Orthorhombic Sm2MnSbO7 from first principles

The starting structure is Materials Project mp-1219206.

VASP relaxed the atoms and the lattice in PBE+U, with PBE PAW potentials (O, Mn_pv, Sb, Sm_3), a 520 eV cutoff, Gaussian smearing of 0.05 eV, U = 3.9 eV on Mn d and 4×4×4 k-points along the computed cell's own vectors. r2SCAN was run once at that geometry, with no U, from the same starting spins. The spins are collinear and spin–orbit coupling is left out, so no moment has an orbital part. An atom's moment is the part within a sphere round it, so the atoms' moments needn't add up to the cell's. In a test, such moments on V to Ni lay typically 0.2 to 0.4 μB from measured ordered moments. In a test, a search of spin orders like the one below ended with antiparallel spins for three in four known antiferromagnets, and with parallel ones for seven in eight ferromagnets.

Computing times, on virtual CPUs of a shared Intel Xeon server
Method | k-points | Work | Runs | Total CPU time
PBE+U (VASP) | 4×4×4 | 1 cell of 22 atoms, relaxed | 3 | 65 min
r2SCAN (VASP) | 4×4×4 | 1 cell of 22 atoms, fixed geometry | 1 | 56 min
A total includes any relaxation, mostly from another method's geometry, and further runs for band edges, spin states, other properties or references, whose cells and meshes can differ.

The 4f electrons of Sm are frozen in the core, as in Sm³⁺, so no computed moment includes theirs. By Hund's rules the free ion has 0.71 μB, from spin and orbit together, and a crystal's field can lower that. The PBE+U formation energy is against the pure elements, each relaxed by the same method but with no U on Mn. It includes the fitted corrections of Wang et al. (2021) that the Materials Project uses: −0.687 eV for each O and −1.668 eV for each Mn. In a test on known compounds, such values lay typically 0.05 eV per atom from measured enthalpies, and over 0.18 in one case of ten. It doesn't show whether the crystal is stable against other compounds.

The crystal is orthorhombic, Imma (No. 74), with a = 7.235 Å, b = 7.562 Å, c = 10.497 Å. These and the sites are of the conventional cell, and the computed one has 22 atoms.

Element | Site | Position | Spin moment in PBE+U, without the 4f electrons of Sm (μB) | Spin moment in r2SCAN, without the 4f electrons of Sm (μB)
O | 4e | 0, 1/4, 0.6223 | 0.00 | 0.00
O | 4e | 0, 3/4, 0.0760 | 0.00 | 0.01
O | 4e | 0, 1/4, 0.3288 | −0.11 | −0.07
O | 16j | 0.2047, 0.0344, 0.1251 | 0.01 | 0.02
Mn | 4c | 1/4, 1/4, 1/4 | 3.94 | 3.81
Sb | 4a | 0, 0, 0 | 0.01 | 0.02
Sm | 4d | 1/4, 1/4, 3/4 | 0.00 | 0.01
Sm | 4b | 0, 0, 1/2 | 0.01 | 0.01

Property | Method and value
Net spin moment of the 22-atom cell, without the 4f electrons of Sm | PBE+U gives 8.00 μB, r2SCAN gives 8.00 μB
Formation energy | PBE+U gives −2.914 eV/atom
Volume | PBE+U gives 13.05 Å³ per atom

In PBE+U the state given has parallel spins, and a gap at the computed k-points. Its spins started with sizes of 5 μB on Mn. The crystal was first relaxed from a start with parallel spins, and one other pattern of signs was then tried at that geometry. The first state is the one given. The other had antiparallel spins that cancel, and lay 20 meV per atom of Mn above it. An order that wasn't tried may lie lower. The relaxation kept the symmetry of the atoms and their starting spins. Any distortions of under 0.02 Å were then averaged out.